TiCuSn4 (P4/mcc)

The starting structure is a calculated one from the Alexandria database (agm005877551).

Method
We optimised the atoms and lattice with plane-wave PBEsol, keeping the symmetry. We then ran the hybrid HSE06 on the result. For comparison we relaxed it with the machine-learned potential MACE-MPA-0.

Computing times, on virtual CPUs of a shared Intel Xeon server
Method | k-points | One run
PBEsol | 5×5×6 | 74 s on 1 CPU
r2SCAN | 5×5×6 | 57 s on 1 CPU
HSE06 | 5×5×6 | 95 s on 8 CPUs
MACE-MPA-0 | n/a | under 1 s on 1 CPU
One run is the wall time to compute the 12-atom cell from scratch, at fixed geometry with those k-points, plus any analysis of its bands, orbitals and charges, which differs between methods.

HSE06 tends to make a metal's bands too wide and its moments too large, so a GGA is often nearer to measurement. The density of states is a broadened average over interpolated bands, and can be 20% or more from the value at the Fermi level itself.

Structure
The crystal is tetragonal (P4/mcc). Its primitive cell in fractional coordinates:
a, b, c = 6.807, 6.807, 5.314 Å; α, β, γ = 90°, 90°, 90°
Ti 0 0 0.25
Ti 0 0 0.75
Cu 0.5 0.5 0.25
Cu 0.5 0.5 0.75
Sn 0.161 0.3449 0
Sn 0.839 0.6551 0
Sn 0.6551 0.161 0
Sn 0.3449 0.839 0
Sn 0.161 0.6551 0.5
Sn 0.839 0.3449 0.5
Sn 0.6551 0.839 0.5
Sn 0.3449 0.161 0.5

Properties
Property | Method and value
Formation energy (eV/atom) | PBEsol gives −0.122, MACE-MPA-0 gives −0.079
Volume per atom (Å³) | PBEsol gives 20.52, MACE-MPA-0 gives 21.39
Bulk modulus (GPa) | PBEsol gives 84, MACE-MPA-0 gives 70
Density of states within 0.4 eV of E_F (states/eV per atom) | PBEsol gives 0.62, HSE06 gives 0.51
Shear modulus (GPa) | PBEsol gives 31, MACE-MPA-0 gives 14
Debye temperature from elasticity (K) | PBEsol gives 242, MACE-MPA-0 gives 165

It has no band gap in PBEsol, and the states at the Fermi level are mainly Ti d and Sn p. It has none in HSE06 either.

Stability
At 0 K, PBEsol finds no imaginary vibration at the zone centre.